Relaxed structures: NiO2F

In NiO2F, every Ni atom was replaced by Pd or Pt. Each began in the structure of NiO2F, and the atoms and the lattice relaxed within its symmetry.

NiO2F (C2221), relaxed in vdW-DF-C09 (SIESTA):
{"group": "C222_1", "cell": {"a": 5.125, "b": 6.126, "c": 4.699}, "sites": [["F", "4a", 0.1497, 0, 0.5], ["Ni", "4b", 0, 0.2069, 0.75], ["O", "8c", 0.1562, 0.3912, 0.479]]}

PdO2F (C2221), relaxed in vdW-DF-C09 (SIESTA):
{"group": "C222_1", "cell": {"a": 5.515, "b": 6.442, "c": 5.063}, "sites": [["F", "4a", 0.1593, 0, 0.5], ["O", "8c", 0.1537, 0.3977, 0.4778], ["Pd", "4b", 0, 0.2109, 0.75]]}

PtO2F (C2221), unstable to distortion according to a learned potential, relaxed in vdW-DF-C09 (SIESTA) (doubtful: it relaxed to a cell whose proportions differ from the given one's by over 8%):
{"group": "C222_1", "cell": {"a": 5.85, "b": 6.552, "c": 4.9}, "sites": [["F", "4a", 0.1455, 0, 0.5], ["O", "8c", 0.129, 0.3971, 0.4702], ["Pt", "4b", 0, 0.2152, 0.75]]}

PdO2F (C2221), held on the lattice of NiO2F, relaxed in vdW-DF-C09 (SIESTA):
{"group": "C222_1", "cell": {"a": 5.124, "b": 6.126, "c": 4.699}, "sites": [["F", "4a", 0.1928, 0, 0.5], ["O", "8c", 0.1624, 0.3924, 0.472], ["Pd", "4b", 0, 0.2036, 0.75]]}
